Relaxed structures: AuCuSn2

Films of AuCuSn2 with (11-20) faces were cut to different thicknesses. Each has the bulk's composition, and bare surfaces. Indices refer to the conventional cell of the ordered crystal (P312). On the hexagonal axes of the simpler crystal in which Cu and Au aren't told apart, (11-20) is of the type {10-10}. The in-plane lattice was held at the bulk's, and all atoms relaxed.

The (11-20) surface of AuCuSn2 (P312), 3.7 Å film, relaxed in r2SCAN:
12
Lattice="5.3266 0 0 0 12.7457 0 0 0 15.6604" pbc="T T F"
Sn 1.145 8.564 6.502
Sn 1.367 4.18 6.99
Sn 1.312 12.742 7.039
Cu 0 2.12 7.83
Cu 2.663 2.083 7.83
Au 0 6.427 7.83
Au 2.663 6.64 7.83
Au 2.663 10.418 7.83
Cu 0 10.56 7.83
Sn 4.014 12.742 8.621
Sn 3.96 4.18 8.67
Sn 4.181 8.564 9.159

The (11-20) surface of AuCuSn2 (P312), 3.7 Å film, relaxed in PBEsol:
12
Lattice="5.2924 0 0 0 12.6716 0 0 0 15.6604" pbc="T T F"
Sn 1.133 8.515 6.505
Sn 1.359 4.159 6.989
Sn 1.309 12.665 7.032
Cu 0 2.103 7.83
Cu 2.646 2.071 7.83
Au 0 6.387 7.83
Au 2.646 6.602 7.83
Au 2.646 10.354 7.83
Cu 0 10.507 7.83
Sn 3.983 12.665 8.628
Sn 3.933 4.159 8.671
Sn 4.159 8.515 9.156

The (11-20) surface of AuCuSn2 (P312), 7.3 Å film, relaxed in r2SCAN:
24
Lattice="5.3266 0 0 0 12.7457 0 0 0 19.3184" pbc="T T F"
Sn 1.231 8.602 6.659
Sn 1.398 3.986 6.908
Sn 1.265 0.156 7.039
Au 5.315 6.267 7.592
Au 2.647 6.395 7.677
Au 2.683 10.672 7.78
Cu 0.047 10.684 7.934
Cu 0.043 2.136 8.213
Cu 2.627 2.083 8.232
Sn 4.068 8.522 8.733
Sn 3.995 4.211 8.916
Sn 4.043 0.016 8.956
Sn 1.283 6.389 10.362
Sn 1.332 10.583 10.403
Sn 1.258 2.149 10.586
Cu 2.7 8.456 11.086
Cu 5.283 8.509 11.106
Cu 5.28 4.311 11.384
Au 2.643 4.299 11.538
Au 2.68 0.022 11.642
Au 0.011 12.64 11.727
Sn 4.062 6.529 12.279
Sn 3.929 10.359 12.41
Sn 4.096 2.229 12.659

The (11-20) surface of AuCuSn2 (P312), 7.3 Å film, relaxed in PBEsol:
24
Lattice="5.2924 0 0 0 12.6716 0 0 0 19.3184" pbc="T T F"
Sn 1.226 8.544 6.682
Sn 1.389 3.954 6.948
Sn 1.261 0.172 7.054
Au 5.274 6.229 7.595
Au 2.632 6.348 7.678
Au 2.683 10.619 7.738
Cu 0.041 10.627 7.887
Cu 0.007 2.121 8.211
Cu 2.64 2.069 8.242
Sn 4.036 8.48 8.767
Sn 3.969 4.198 8.996
Sn 4.02 12.668 9.015
Sn 1.272 6.332 10.303
Sn 1.323 10.534 10.323
Sn 1.256 2.144 10.551
Cu 2.652 8.404 11.077
Cu 5.285 8.457 11.107
Cu 5.252 4.291 11.431
Au 2.66 0.012 11.64
Au 2.609 4.283 11.58
Au 0.018 12.565 11.723
Sn 4.032 6.507 12.264
Sn 3.903 10.29 12.37
Sn 4.067 2.209 12.637

The (11-20) surface of AuCuSn2 (P312), 11.0 Å film, relaxed in r2SCAN:
36
Lattice="5.3266 0 0 0 12.7457 0 0 0 22.9764" pbc="T T F"
Sn 1.252 8.552 6.748
Sn 1.356 0.054 6.802
Sn 1.502 4.14 6.788
Cu 0.112 2.135 7.859
Au 0.059 6.288 7.883
Au 2.715 10.628 7.915
Cu 0.073 10.656 7.94
Cu 2.684 2.081 7.969
Au 2.727 6.431 7.953
Sn 4.136 0.08 8.798
Sn 4.079 4.083 8.94
Sn 4.15 8.569 9.044
Sn 1.27 2.191 10.219
Sn 1.341 10.506 10.359
Sn 1.302 6.438 10.465
Au 2.663 0.043 11.488
Au 2.663 4.235 11.488
Cu 0 4.253 11.488
Cu 0 8.507 11.488
Cu 2.663 8.493 11.488
Au 0 12.734 11.488
Sn 4.025 6.438 12.512
Sn 3.986 10.506 12.617
Sn 4.056 2.191 12.758
Sn 1.177 8.569 13.933
Sn 1.248 4.083 14.037
Sn 1.191 0.08 14.179
Cu 2.643 2.081 15.007
Au 2.6 6.431 15.024
Cu 5.254 10.656 15.036
Cu 5.215 2.135 15.118
Au 5.268 6.288 15.094
Au 2.612 10.628 15.062
Sn 3.97 0.054 16.175
Sn 3.825 4.14 16.188
Sn 4.074 8.552 16.229

The (11-20) surface of AuCuSn2 (P312), 11.0 Å film, relaxed in PBEsol:
36
Lattice="5.2924 0 0 0 12.6716 0 0 0 22.9764" pbc="T T F"
Sn 1.425 4.108 6.828
Sn 1.2 8.51 6.774
Sn 1.286 0.06 6.853
Cu 0.037 2.119 7.886
Au 0.012 6.269 7.895
Au 2.668 6.387 7.927
Au 2.67 10.568 7.891
Cu 2.644 2.074 7.957
Cu 0.024 10.598 7.962
Sn 4.038 0.077 8.871
Sn 4.005 4.074 8.981
Sn 4.056 8.516 9.091
Sn 1.254 2.173 10.213
Sn 1.323 10.438 10.34
Sn 1.288 6.396 10.442
Au 2.646 0.034 11.488
Cu 0 4.228 11.488
Au 2.646 4.209 11.488
Cu 2.646 8.44 11.488
Cu 0 8.451 11.488
Au 0 12.649 11.488
Sn 4.004 6.396 12.534
Sn 3.969 10.438 12.636
Sn 4.039 2.173 12.763
Sn 1.237 8.516 13.886
Sn 1.287 4.074 13.996
Sn 1.254 0.077 14.105
Cu 2.649 2.074 15.019
Au 2.624 6.387 15.049
Cu 5.269 10.598 15.014
Cu 5.255 2.119 15.091
Au 5.28 6.269 15.081
Au 2.622 10.568 15.085
Sn 4.007 0.06 16.123
Sn 3.867 4.108 16.149
Sn 4.093 8.51 16.202
